Relaxed structures: Mg2Zr2Ti

One point defect at a time was put into Mg2Zr2Ti: Mg vacancy; Zr interstitial. The perfect cell has 65 atoms. Its lattice was held, and the atoms relaxed.

Mg2Zr2Ti (I4/mmm), relaxed in r2SCAN:
{"group": "I4/mmm", "cell": {"a": 3.044, "c": 23.465}, "sites": [["Mg", "4e", 0, 0, 0.1978], ["Ti", "2a", 0, 0, 0], ["Zr", "4e", 0, 0, 0.4104]]}

Mg2Zr2Ti (I4/mmm), relaxed in PBEsol:
{"group": "I4/mmm", "cell": {"a": 3.02, "c": 23.165}, "sites": [["Mg", "4e", 0, 0, 0.1971], ["Ti", "2a", 0, 0, 0], ["Zr", "4e", 0, 0, 0.4107]]}

A neutral Mg vacancy in Mg2Zr2Ti (I4/mmm), 65-atom cell, relaxed in r2SCAN:
{"group": "I4", "cell": {"a": 10.977, "c": 23.465}, "sites": [["Mg", "2a", 0, 0, 0.8905], ["Mg", "8c", 0.0388, 0.1929, 0.3888], ["Mg", "8c", 0.0438, 0.1937, 0.9944], ["Mg", "8c", 0.0772, 0.3843, 0.4943], ["Mg", "8c", 0.0779, 0.385, 0.8904], ["Mg", "8c", 0.1452, 0.7818, 0.4942], ["Mg", "8c", 0.1538, 0.7683, 0.8905], ["Ti", "2a", 0, 0, 0.6924], ["Ti", "8c", 0.0386, 0.192, 0.192], ["Ti", "8c", 0.0779, 0.3854, 0.6922], ["Ti", "8c", 0.1539, 0.7689, 0.6926], ["Zr", "2a", 0, 0, 0.1019], ["Zr", "2a", 0, 0, 0.2829], ["Zr", "8c", 0.0388, 0.1927, 0.6043], ["Zr", "8c", 0.0388, 0.1924, 0.7819], ["Zr", "8c", 0.0772, 0.3853, 0.2815], ["Zr", "8c", 0.0783, 0.3852, 0.1026], ["Zr", "8c", 0.1538, 0.7692, 0.282], ["Zr", "8c", 0.1541, 0.7682, 0.1024]]}

A neutral Mg vacancy in Mg2Zr2Ti (I4/mmm), 65-atom cell, relaxed in PBEsol:
{"group": "I4", "cell": {"a": 10.888, "c": 23.165}, "sites": [["Mg", "2a", 0, 0, 0.8899], ["Mg", "8c", 0.0388, 0.1925, 0.388], ["Mg", "8c", 0.0449, 0.194, 0.995], ["Mg", "8c", 0.0773, 0.3843, 0.495], ["Mg", "8c", 0.0781, 0.3851, 0.8898], ["Mg", "8c", 0.1432, 0.7848, 0.4949], ["Mg", "8c", 0.1537, 0.7682, 0.8899], ["Ti", "2a", 0, 0, 0.6929], ["Ti", "8c", 0.0385, 0.1919, 0.1919], ["Ti", "8c", 0.0779, 0.3855, 0.6922], ["Ti", "8c", 0.1542, 0.7686, 0.6927], ["Zr", "2a", 0, 0, 0.1021], ["Zr", "2a", 0, 0, 0.2823], ["Zr", "8c", 0.0386, 0.1923, 0.6049], ["Zr", "8c", 0.0388, 0.1925, 0.7817], ["Zr", "8c", 0.0771, 0.3853, 0.2813], ["Zr", "8c", 0.0784, 0.3852, 0.1028], ["Zr", "8c", 0.1537, 0.7693, 0.2817], ["Zr", "8c", 0.1541, 0.768, 0.1026]]}

A neutral Zr interstitial in Mg2Zr2Ti (I4/mmm), 65-atom cell, relaxed in r2SCAN (doubtful: the result may have an error that comes from the set-up or the analysis):
{"group": "I4/m", "cell": {"a": 10.977, "c": 23.465}, "sites": [["Mg", "4e", 0, 0, 0.3009], ["Mg", "16i", 0.0402, 0.1972, 0.2011], ["Mg", "16i", 0.0773, 0.3836, 0.3018], ["Mg", "16i", 0.1541, 0.7695, 0.3027], ["Ti", "2b", 0, 0, 0.5], ["Ti", "8h", 0.0463, 0.2307, 0], ["Ti", "8h", 0.0649, 0.3838, 0.5], ["Ti", "8h", 0.148, 0.7768, 0.5], ["Zr", "2a", 0, 0, 0], ["Zr", "4e", 0, 0, 0.1125], ["Zr", "16i", 0.0421, 0.1925, 0.4092], ["Zr", "16i", 0.0789, 0.3881, 0.0933], ["Zr", "16i", 0.1502, 0.7738, 0.0873]]}

A neutral Zr interstitial in Mg2Zr2Ti (I4/mmm), 65-atom cell, relaxed in PBEsol (doubtful: the result may have an error that comes from the set-up or the analysis):
{"group": "I4/m", "cell": {"a": 10.888, "c": 23.165}, "sites": [["Mg", "4e", 0, 0, 0.3018], ["Mg", "16i", 0.0406, 0.1973, 0.2006], ["Mg", "16i", 0.0776, 0.3835, 0.3024], ["Mg", "16i", 0.1537, 0.7698, 0.3034], ["Ti", "2b", 0, 0, 0.5], ["Ti", "8h", 0.0467, 0.2307, 0], ["Ti", "8h", 0.0646, 0.3845, 0.5], ["Ti", "8h", 0.1476, 0.7763, 0.5], ["Zr", "2a", 0, 0, 0], ["Zr", "4e", 0, 0, 0.1123], ["Zr", "16i", 0.0425, 0.1924, 0.4094], ["Zr", "16i", 0.0792, 0.3883, 0.0935], ["Zr", "16i", 0.1502, 0.7733, 0.087]]}
